Relaxed structures: Cu2CdGeS4

In Cu2CdGeS4, one S atom in 16 (site 2 of 3) was replaced by P, Cl or Te. All runs used one cell of 32 atoms, in which the atoms and the lattice relaxed.

Cu2CdGeS4 (Pmn21), relaxed in PBE (VASP):
{"group": "Pmn2_1", "cell": {"a": 7.774, "b": 6.614, "c": 6.352}, "sites": [["Cd", "2a", 0, 0.8436, 0.9933], ["Cu", "4b", 0.2491, 0.6712, 0.4942], ["Ge", "2a", 0, 0.1769, 0.4907], ["S", "2a", 0, 0.205, 0.8489], ["S", "2a", 0, 0.8437, 0.3979], ["S", "4b", 0.231, 0.3451, 0.3579]]}

P substituting for S (site 2 of 3) in Cu2CdGeS4 (Pmn21), 1 in 16, relaxed in PBE (VASP):
32
Lattice="0 6.6349 6.377 0 -6.625 6.3666 7.7438 0.005 6.3718" pbc="T T T"
Ge 0.015 -1.179 3.244
S 0.009 1.033 3.845
S 1.798 -2.299 4.092
Ge 3.872 1.191 6.342
Cu 1.964 -2.165 6.402
Cd 0.033 1.049 6.425
Cu 1.937 4.432 6.425
S 3.872 -1.01 7.05
S 2.073 -4.334 7.246
S 0.005 -1.351 7.335
S 2.092 2.287 7.309
S 5.652 2.287 7.309
Cu 1.931 -4.438 9.582
Cu 5.813 -4.438 9.582
Cd 3.872 -1.051 9.601
Cu 1.926 2.178 9.614
Cu 5.818 2.178 9.614
Cd 3.872 5.693 9.638
P 3.872 -5.198 10.428
S 1.775 -2.287 10.47
S 5.968 -2.287 10.47
S 3.872 1.344 10.534
S 5.946 4.336 10.468
Cd 7.711 -5.576 12.791
Cu 5.807 -2.193 12.792
Ge 3.872 1.155 12.811
Cu 5.78 4.47 12.779
S 3.872 -1.047 13.392
S 5.671 2.301 13.623
S 7.739 5.284 13.712
Ge 7.729 -1.17 15.987
S 7.735 1.043 16.589

Cl substituting for S (site 2 of 3) in Cu2CdGeS4 (Pmn21), 1 in 16, spin-polarized, relaxed in PBE (VASP):
32
Lattice="0 6.6096 6.4304 0 -6.6533 6.4762 7.7712 -0.0219 6.4533" pbc="T T T"
S 0.014 1.01 3.935
S 1.809 -2.256 4.197
Cu 1.979 -2.144 6.522
Cd 0.071 1.023 6.525
Cu 1.902 4.369 6.496
Ge 3.886 1.175 6.591
S 3.886 -1.087 7.244
S 2.058 -4.346 7.286
S 0.008 -1.364 7.469
S 2.056 2.299 7.512
S 5.715 2.299 7.512
Cu 1.721 -4.395 9.549
Cu 6.05 -4.395 9.549
Cd 3.886 5.356 9.513
Ge 0.003 -1.209 9.754
Ge 7.768 -1.209 9.754
Cd 3.886 -1.117 9.795
Cu 1.908 2.173 9.819
Cu 5.863 2.173 9.819
Cl 3.886 -5.381 10.227
S 1.768 -2.364 10.637
S 6.003 -2.364 10.637
S 5.962 4.354 10.627
S 3.886 1.302 10.674
Cd 7.7 -5.631 13.001
Cu 5.869 -2.284 12.972
Ge 3.886 1.13 12.955
Cu 5.792 4.465 12.952
S 3.886 -1.111 13.457
S 5.714 2.263 13.716
S 7.763 5.246 13.899
S 7.757 0.966 16.842

Te substituting for S (site 2 of 3) in Cu2CdGeS4 (Pmn21), 1 in 16, relaxed in PBE (VASP):
32
Lattice="0 6.6297 6.3998 0 -6.6675 6.4393 7.8416 -0.0189 6.4195" pbc="T T T"
Ge 0.022 -1.167 3.277
S 1.799 -2.307 4.155
Cu 1.936 4.403 6.443
Cu 1.978 -2.163 6.472
Cd 0.041 1.009 6.465
Ge 3.921 1.132 6.622
S 3.921 -1.085 7.181
S 2.083 -4.362 7.264
S 2.102 2.276 7.402
S 5.74 2.276 7.402
S 0.005 5.267 7.388
Cu 1.715 -4.402 9.538
Cu 6.126 -4.402 9.538
Cd 3.921 5.402 9.551
Cu 1.976 2.165 9.704
Cu 5.865 2.165 9.704
Cd 3.921 -1.11 9.758
S 0.049 1.012 10.307
S 7.793 1.012 10.306
Te 3.921 -5.264 10.498
S 1.758 -2.312 10.545
S 6.083 -2.312 10.545
S 3.921 1.315 10.617
S 6.043 4.322 10.554
Cd 7.8 -5.658 12.904
Cu 5.906 -2.264 12.882
Ge 3.921 1.125 12.895
Cu 5.863 4.467 12.872
S 3.921 -1.118 13.412
S 5.759 2.268 13.664
S 7.837 -1.4 13.827
Ge 7.819 -1.205 16.116
